Relaxed structures from a DFT study of Si (Fd-3m) with Te on 0.781% of the Si sites (3.9×10²⁰ cm⁻³); periodic array of neutral dopants, at the undoped r2SCAN lattice

They can include metastable forms, forms that only their symmetry keeps from distorting, and reference structures, such as a clean host or a free molecule. Many lattices were held, and may come from another functional.

A doped cell (127 Si and 1 Te atoms), relaxed in r2SCAN on the undoped crystal's lattice:
128
Lattice="0 10.8887 10.8887 10.8887 0 10.8887 10.8887 10.8887 0" pbc="T T T"
Si 0.644 0.658 0.717
Si 3.426 3.439 0.717
Si 6.129 6.129 0.685
Si 8.843 8.843 0.685
Si 3.403 0.681 3.413
Si 0.682 3.402 3.406
Si 6.129 3.407 3.407
Si 3.408 6.125 3.403
Si 8.847 6.125 3.403
Si 6.129 8.843 3.399
Si 11.565 8.843 3.407
Si 8.847 11.564 3.403
Si 4.763 4.763 4.765
Si 7.486 7.486 4.764
Si 10.209 10.209 4.765
Si 12.929 12.932 4.768
Si 6.124 0.682 6.125
Si 3.404 3.402 6.125
Si 8.843 3.407 6.121
Si 0.682 6.121 6.126
Si 6.129 6.121 6.121
Si 11.565 6.129 6.121
Si 3.426 8.811 6.088
Si 8.851 8.843 6.121
Si 14.29 8.847 6.125
Si 6.161 11.546 6.088
Si 11.57 11.568 6.125
Si 8.851 14.29 6.126
Si 7.485 4.763 7.486
Si 4.764 7.471 7.486
Si 10.209 7.487 7.486
Si 7.501 10.208 7.486
Si 12.93 10.208 7.486
Si 10.213 12.932 7.485
Si 15.652 12.93 7.486
Si 12.929 15.648 7.485
Si 8.837 0.681 8.847
Si 6.124 3.402 8.846
Si 11.533 3.439 8.824
Si 3.403 6.115 8.847
Si 8.847 6.125 8.841
Si 14.291 6.135 8.847
Si 6.161 8.811 8.824
Si 11.57 8.847 8.846
Si 17.013 8.847 8.848
Te 3.403 11.569 8.847
Si 8.857 11.569 8.847
Si 14.291 11.569 8.847
Si 11.57 14.291 8.848
Si 0.644 8.811 8.87
Si 6.161 14.328 8.87
Si 8.847 17.014 8.853
Si 10.196 4.776 10.215
Si 7.498 7.474 10.215
Si 12.929 7.49 10.21
Si 10.213 10.207 10.21
Si 15.652 10.208 10.208
Si 7.501 12.93 10.208
Si 12.93 12.93 10.208
Si 18.37 12.932 10.21
Si 15.654 15.648 10.21
Si 10.209 15.651 10.208
Si 12.931 18.36 10.208
Si 4.931 10.041 10.375
Si 8.843 3.402 11.568
Si 6.124 6.121 11.568
Si 11.57 6.128 11.568
Si 3.38 8.811 11.606
Si 8.851 8.848 11.568
Si 14.293 8.847 11.569
Si 6.161 11.592 11.606
Si 11.57 11.571 11.569
Si 17.013 11.568 11.569
Si 8.851 14.295 11.573
Si 14.29 14.291 11.569
Si 11.565 17.009 11.573
Si 12.923 4.776 12.943
Si 10.208 7.486 12.93
Si 15.652 7.487 12.929
Si 7.498 10.201 12.943
Si 12.929 10.207 12.926
Si 18.373 10.209 12.929
Si 4.764 12.93 12.945
Si 10.209 12.93 12.929
Si 15.654 12.932 12.926
Si 21.084 12.938 12.943
Si 7.486 15.653 12.931
Si 12.931 15.651 12.929
Si 18.375 15.653 12.93
Si 10.208 18.374 12.931
Si 15.66 18.362 12.943
Si 12.931 21.097 12.945
Si 8.847 6.125 14.291
Si 6.124 8.848 14.295
Si 11.57 8.848 14.288
Si 8.847 11.575 14.291
Si 14.291 11.569 14.281
Si 11.565 14.295 14.287
Si 17.012 14.29 14.288
Si 14.286 17.014 14.291
Si 12.923 7.474 15.64
Si 10.196 10.201 15.64
Si 15.652 10.208 15.638
Si 12.931 12.93 15.638
Si 18.387 12.938 15.64
Si 15.66 15.665 15.64
Si 7.485 12.93 15.654
Si 10.208 15.653 15.652
Si 21.097 15.653 15.652
Si 12.931 18.376 15.654
Si 18.375 18.375 15.652
Si 15.654 21.095 15.657
Si 8.843 8.848 17.015
Si 11.533 11.592 16.977
Si 14.269 14.328 16.977
Si 17.012 17.017 17.015
Si 12.763 10.041 18.208
Si 15.819 13.097 18.208
Si 10.193 12.93 18.375
Si 12.931 15.667 18.375
Si 18.387 15.665 18.367
Si 15.654 18.379 18.373
Si 21.084 18.362 18.367
Si 18.37 21.095 18.373
Si 15.652 15.667 21.097
Si 18.373 18.376 21.096
Si 21.082 21.097 21.097
Si 12.763 13.097 21.264
